Relaxed structures: Pt8In2As

The amount of Ag in Pt8In2As was varied, by putting it in place of one Pt atom (site 3 of 3) in cells of 22 and 11 atoms. In each cell the atoms and the lattice relaxed.

Ag substituting for Pt (site 3 of 3) in Pt8In2As (P4/mmm), 6.25% Ag, relaxed in r2SCAN (VASP):
{"group": "I4mm", "cell": {"a": 5.7, "c": 22.294}, "sites": [["Ag", "2a", 0, 0, 0.4105], ["As", "2a", 0, 0, 0.2509], ["As", "2a", 0, 0, 0.7484], ["In", "4b", 0, 0.5, 0.0904], ["In", "4b", 0, 0.5, 0.4099], ["Pt", "2a", 0, 0, 0.0909], ["Pt", "2a", 0, 0, 0.5889], ["Pt", "2a", 0, 0, 0.9102], ["Pt", "8c", 0.2484, 0.2484, 0.8184], ["Pt", "8c", 0.2491, 0.2491, 0.0001], ["Pt", "8c", 0.2493, 0.2493, 0.1814]]}

Ag substituting for Pt (site 3 of 3) in Pt8In2As (P4/mmm), 6.25% Ag, relaxed in PBEsol (GPAW):
{"group": "I4mm", "cell": {"a": 5.667, "c": 22.148}, "sites": [["Ag", "2a", 0, 0, 0.4105], ["As", "2a", 0, 0, 0.2507], ["As", "2a", 0, 0, 0.7487], ["In", "4b", 0, 0.5, 0.0903], ["In", "4b", 0, 0.5, 0.41], ["Pt", "2a", 0, 0, 0.0907], ["Pt", "2a", 0, 0, 0.5889], ["Pt", "2a", 0, 0, 0.9103], ["Pt", "8c", 0.2485, 0.2485, 0.8187], ["Pt", "8c", 0.2492, 0.2492, 0.0001], ["Pt", "8c", 0.2494, 0.2494, 0.1811]]}

Ag substituting for Pt (site 3 of 3) in Pt8In2As (P4/mmm), 12.5% Ag, relaxed in r2SCAN (VASP):
11
Lattice="4.0589 0 0 0 4.0589 0 0 0 11.0482" pbc="T T T"
Pt 2.029 0 0.012
Pt 0 2.029 0.012
Pt 0 0 1.98
In 2.029 2.029 2.008
Pt 2.029 0 4.001
Pt 0 2.029 4.001
As 0 0 5.507
Pt 2.029 0 7.031
Pt 0 2.029 7.031
Ag 0 0 9.073
In 2.029 2.029 9.062

Ag substituting for Pt (site 3 of 3) in Pt8In2As (P4/mmm), 12.5% Ag, relaxed in PBEsol (GPAW):
11
Lattice="4.0341 0 0 0 4.0341 0 0 0 10.9761" pbc="T T T"
Pt 2.017 0 0.011
Pt 0 2.017 0.011
Pt 0 0 1.965
In 2.017 2.017 1.991
Pt 2.017 0 3.969
Pt 0 2.017 3.969
As 0 0 5.472
Pt 2.017 0 6.992
Pt 0 2.017 6.992
Ag 0 0 9.014
In 2.017 2.017 9.005
